Relaxed structures: FePd

The amount of Ag in FePd was varied, by putting it in place of one Pd atom in cells of 32, 16 and 8 atoms. In each cell the atoms and the lattice relaxed.

FePd (R-3m), spin-polarized, relaxed in r2SCAN+rVV10 (VASP):
{"group": "R-3m", "cell": {"a": 2.701, "c": 12.935}, "sites": [["Fe", "3a", 0, 0, 0], ["Pd", "3b", 0, 0, 0.5]]}

Ag substituting for Pd in FePd (R-3m), 6.25% Ag, spin-polarized, relaxed in PBE (our DFT code):
{"group": "R-3m", "cell": {"a": 10.889, "c": 13.087}, "sites": [["Ag", "3a", 0, 0, 0], ["Fe", "3b", 0, 0, 0.5], ["Fe", "9d", 0, 0.5, 0.5], ["Fe", "18g", 0, 0.2496, 0.5], ["Fe", "18h", 0.0847, 0.1694, 0.1681], ["Pd", "9e", 0, 0.5, 0], ["Pd", "18f", 0, 0.2507, 0], ["Pd", "18h", 0.0833, 0.1665, 0.6667]]}

Ag substituting for Pd in FePd (R-3m), 12.5% Ag, spin-polarized, relaxed in PBE (our DFT code):
{"group": "R-3m", "cell": {"a": 5.446, "c": 26.273}, "sites": [["Ag", "3b", 0, 0, 0.5], ["Fe", "6c", 0, 0, 0.2499], ["Fe", "18h", 0.0038, 0.5019, 0.7493], ["Pd", "3a", 0, 0, 0], ["Pd", "9d", 0, 0.5, 0.5], ["Pd", "9e", 0, 0.5, 0]]}

Ag substituting for Pd in FePd (R-3m), 25% Ag, spin-polarized, relaxed in PBE (our DFT code):
{"group": "R-3m", "cell": {"a": 5.453, "c": 13.211}, "sites": [["Ag", "3a", 0, 0, 0], ["Fe", "3b", 0, 0, 0.5], ["Fe", "9d", 0, 0.5, 0.5], ["Pd", "9e", 0, 0.5, 0]]}

Ag substituting for Pd in FePd (R-3m), 25% Ag, spin-polarized, relaxed in r2SCAN+rVV10 (VASP):
{"group": "R-3m", "cell": {"a": 5.426, "c": 13.07}, "sites": [["Ag", "3a", 0, 0, 0], ["Fe", "3b", 0, 0, 0.5], ["Fe", "9d", 0, 0.5, 0.5], ["Pd", "9e", 0, 0.5, 0]]}
